Relaxed structures: ZrSn4S2Se8

In ZrSn4S2Se8, one Se atom in 24 (site 5 of 8) was replaced by P or Te. All runs used one cell of 45 atoms, in which the atoms and the lattice relaxed.

P substituting for Se (site 5 of 8) in ZrSn4S2Se8 (P3m1), 1 in 24, spin-polarized, relaxed in r2SCAN+D3(BJ):
{"group": "P31m", "cell": {"a": 6.576, "c": 30.583}, "sites": [["P", "1a", 0, 0, 0.4456], ["S", "1a", 0, 0, 0.0503], ["S", "2b", "1/3", "2/3", 0.0503], ["S", "3c", 0, 0.6677, 0.5505], ["Se", "1a", 0, 0, 0.2517], ["Se", "1a", 0, 0, 0.6468], ["Se", "1a", 0, 0, 0.8507], ["Se", "2b", "1/3", "2/3", 0.2517], ["Se", "2b", "1/3", "2/3", 0.4547], ["Se", "2b", "1/3", "2/3", 0.6467], ["Se", "2b", "1/3", "2/3", 0.8507], ["Se", "3c", 0, 0.6635, 0.3506], ["Se", "3c", 0, 0.6666, 0.1482], ["Se", "3c", 0, 0.6667, 0.7472], ["Se", "3c", 0, 0.6667, 0.9522], ["Sn", "3c", 0, 0.3333, 0.1999], ["Sn", "3c", 0, "1/3", 0.0037], ["Sn", "3c", 0, 0.3333, 0.7989], ["Sn", "3c", 0, 0.3385, 0.4029], ["Zr", "3c", 0, 0.3333, 0.5947]]}

P substituting for Se (site 5 of 8) in ZrSn4S2Se8 (P3m1), 1 in 24, spin-polarized, relaxed in rVV10 (doubtful):
{"group": "P31m", "cell": {"a": 6.714, "c": 29.959}, "sites": [["P", "1a", 0, 0, 0.449], ["S", "1a", 0, 0, 0.0537], ["S", "2b", "1/3", "2/3", 0.0537], ["S", "3c", 0, 0.6674, 0.55], ["Se", "1a", 0, 0, 0.2548], ["Se", "1a", 0, 0, 0.6483], ["Se", "1a", 0, 0, 0.8546], ["Se", "2b", "1/3", "2/3", 0.2547], ["Se", "2b", "1/3", "2/3", 0.4536], ["Se", "2b", "1/3", "2/3", 0.6483], ["Se", "2b", "1/3", "2/3", 0.8545], ["Se", "3c", 0, 0.6577, 0.3441], ["Se", "3c", 0, 0.6667, 0.9509], ["Se", "3c", 0, 0.6667, 0.7459], ["Se", "3c", 0, 0.6668, 0.1459], ["Sn", "3c", 0, 0.3263, 0.4], ["Sn", "3c", 0, 0.3329, 0.2002], ["Sn", "3c", 0, 0.3334, 0.8001], ["Sn", "3c", 0, 0.3334, 0.0049], ["Zr", "3c", 0, 0.3332, 0.5945]]}

Te substituting for Se (site 5 of 8) in ZrSn4S2Se8 (P3m1), 1 in 24, relaxed in r2SCAN+D3(BJ):
{"group": "P31m", "cell": {"a": 6.578, "c": 30.951}, "sites": [["S", "1a", 0, 0, 0.9512], ["S", "2b", "1/3", "2/3", 0.9512], ["S", "3c", 0, 0.3336, 0.4448], ["Se", "1a", 0, 0, 0.1486], ["Se", "1a", 0, 0, 0.3497], ["Se", "1a", 0, 0, 0.7519], ["Se", "2b", "1/3", "2/3", 0.1486], ["Se", "2b", "1/3", "2/3", 0.3497], ["Se", "2b", "1/3", "2/3", 0.5494], ["Se", "2b", "1/3", "2/3", 0.7518], ["Se", "3c", 0, 0.3318, 0.652], ["Se", "3c", 0, 0.3333, 0.854], ["Se", "3c", 0, 0.3333, 0.2509], ["Se", "3c", 0, 0.3333, 0.0481], ["Sn", "3c", 0, 0.6614, 0.6008], ["Sn", "3c", 0, 0.6666, 0.803], ["Sn", "3c", 0, "2/3", 0.1998], ["Sn", "3c", 0, "2/3", 0.9972], ["Te", "1a", 0, 0, 0.5421], ["Zr", "3c", 0, 0.6666, 0.4011]]}

Te substituting for Se (site 5 of 8) in ZrSn4S2Se8 (P3m1), 1 in 24, relaxed in rVV10:
{"group": "P31m", "cell": {"a": 6.726, "c": 30.417}, "sites": [["S", "1a", 0, 0, 0.9485], ["S", "2b", "1/3", "2/3", 0.9485], ["S", "3c", 0, 0.3336, 0.4451], ["Se", "1a", 0, 0, 0.1448], ["Se", "1a", 0, 0, 0.3483], ["Se", "1a", 0, 0, 0.7505], ["Se", "2b", "1/3", "2/3", 0.1448], ["Se", "2b", "1/3", "2/3", 0.3483], ["Se", "2b", "1/3", "2/3", 0.5488], ["Se", "2b", "1/3", "2/3", 0.7504], ["Se", "3c", 0, 0.3319, 0.656], ["Se", "3c", 0, 0.3333, 0.8572], ["Se", "3c", 0, 0.3333, 0.2516], ["Se", "3c", 0, 0.3333, 0.0496], ["Sn", "3c", 0, 0.6609, 0.6025], ["Sn", "3c", 0, 0.6666, 0.8039], ["Sn", "3c", 0, 0.6667, 0.1982], ["Sn", "3c", 0, 0.6667, 0.9964], ["Te", "1a", 0, 0, 0.5416], ["Zr", "3c", 0, 0.6666, 0.4011]]}
